Relaxed structures: Pd5Al6

Films of Pd5Al6 were cut with (010) or (110) faces. Each has the bulk's composition, and bare surfaces. Indices refer to the conventional cell of the ordered crystal (C2/m). The in-plane lattice was held at the bulk's, and all atoms relaxed.

The (010) surface of Pd5Al6 (C2/m), 12.6 Å film, relaxed in r2SCAN:
22
Lattice="6.1134 0.0074 0 -0.0038 4.245 0 0 0 23.6147" pbc="T T F"
Pd 0 0 6.553
Al 1.483 2.124 6.59
Al 4.627 2.128 6.59
Pd 3.057 0.004 6.694
Al 1.429 0.002 8.63
Al 4.685 0.005 8.63
Pd 3.055 2.126 8.716
Al 1.465 2.124 10.67
Al 4.645 2.128 10.67
Pd 0 0 10.796
Pd 3.057 0.004 10.766
Pd -0.002 2.123 12.848
Pd 3.055 2.126 12.819
Al 1.59 0.002 12.945
Al 4.524 0.005 12.945
Pd 0 0 14.899
Al 1.626 2.124 14.985
Al 4.484 2.128 14.985
Pd -0.002 2.123 16.921
Al 1.572 0.002 17.025
Al 4.541 0.005 17.025
Pd 3.055 2.126 17.062

The (010) surface of Pd5Al6 (C2/m), 12.6 Å film, relaxed in PBEsol:
22
Lattice="6.097 0.0048 0 -0.0056 4.2337 0 0 0 23.6147" pbc="T T F"
Pd 0 0 6.564
Al 1.478 2.118 6.59
Al 4.614 2.12 6.59
Pd 3.048 0.002 6.715
Al 1.419 0.001 8.643
Al 4.678 0.004 8.643
Pd 3.046 2.119 8.721
Al 1.455 2.118 10.668
Al 4.636 2.12 10.668
Pd 0 0 10.818
Pd 3.048 0.002 10.76
Pd 3.046 2.119 12.797
Al 1.59 0.001 12.946
Al 4.507 0.004 12.946
Pd -0.003 2.117 12.855
Pd 0 0 14.894
Al 1.627 2.118 14.972
Al 4.465 2.12 14.972
Pd -0.003 2.117 16.9
Al 1.568 0.001 17.025
Al 4.529 0.004 17.025
Pd 3.046 2.119 17.05

The (110) surface of Pd5Al6 (C2/m), 11.0 Å film, relaxed in r2SCAN:
22
Lattice="4.245 -0.0022 0 -2.1198 7.0348 0 0 0 23.0638" pbc="T T F"
Al 2.112 3.156 6.626
Pd 2.115 0.654 7.073
Al -0.005 5.112 7.356
Pd -0.009 2.571 7.743
Al 2.116 6.959 8.121
Pd 2.116 4.416 8.868
Al 2.107 1.867 9.303
Pd -0.013 6.287 9.731
Al -0.007 3.665 10.23
Pd -0.018 1.117 10.561
Al 2.111 5.525 11.118
Al 2.105 0.571 11.946
Pd -0.011 4.981 12.503
Al -0.022 2.432 12.834
Pd 2.11 6.843 13.333
Al 2.109 4.228 13.761
Pd 2.1 1.679 14.196
Al -0.02 6.171 14.942
Pd -0.02 3.526 15.321
Al -0.024 0.985 15.708
Pd 2.101 5.441 15.991
Al 2.104 2.939 16.438

The (110) surface of Pd5Al6 (C2/m), 11.0 Å film, relaxed in PBEsol:
22
Lattice="4.2337 -0.0014 0 -2.1128 7.0091 0 0 0 23.0638" pbc="T T F"
Al 2.106 3.158 6.611
Pd 2.109 0.675 7.097
Al -0.005 5.11 7.338
Pd -0.01 2.574 7.773
Al 2.112 6.942 8.127
Pd 2.11 4.407 8.867
Al 2.102 1.872 9.323
Pd -0.011 6.259 9.727
Al -0.007 3.652 10.238
Pd -0.017 1.099 10.566
Al 2.107 5.5 11.119
Al 2.099 0.574 11.945
Pd -0.01 4.976 12.498
Al -0.021 2.424 12.826
Pd 2.104 6.824 13.336
Al 2.104 4.202 13.741
Pd 2.096 1.667 14.197
Al -0.018 6.141 14.937
Pd -0.018 3.501 15.29
Al -0.023 0.966 15.726
Pd 2.097 5.399 15.966
Al 2.101 2.916 16.453
